Relaxed structures: Sn3GeO8

One point defect at a time was put into Sn3GeO8: Sn vacancy (site 1 of 2); Sn vacancy (site 2 of 2); Ge-on-Sn antisite (site 2 of 2). The perfect cell has 24 atoms. Its lattice was held, and the atoms relaxed.

Sn3GeO8 (P2/m), relaxed in PBEsol (GPAW):
{"group": "P2/m", "cell": {"a": 4.671, "b": 3.135, "c": 9.376, "beta": 90.57}, "sites": [["Ge", "1a", 0, 0, 0], ["O", "2m", 0.2884, 0, 0.1414], ["O", "2m", 0.309, 0, 0.6595], ["O", "2n", 0.1828, 0.5, 0.911], ["O", "2n", 0.1958, 0.5, 0.4001], ["Sn", "1c", 0, 0, 0.5], ["Sn", "2n", 0.4964, 0.5, 0.2395]]}

A neutral Ge-on-Sn antisite (site 2 of 2) in Sn3GeO8 (P2/m), 24-atom cell, relaxed in PBEsol (GPAW):
{"group": "C2/m", "cell": {"a": 9.342, "b": 6.271, "c": 10.433, "beta": 116.02}, "sites": [["Ge", "2d", 0, 0.5, 0.5], ["Ge", "4i", 0.2488, 0, 0], ["O", "4i", 0.0702, 0, 0.3401], ["O", "4i", 0.0802, 0.5, 0.3522], ["O", "4i", 0.1724, 0, 0.1406], ["O", "4i", 0.1836, 0.5, 0.1492], ["O", "8j", 0.1131, 0.2536, 0.9105], ["O", "8j", 0.1408, 0.2666, 0.5951], ["Sn", "2c", 0, 0, 0.5], ["Sn", "8j", 0.1239, 0.2502, 0.2446]]}
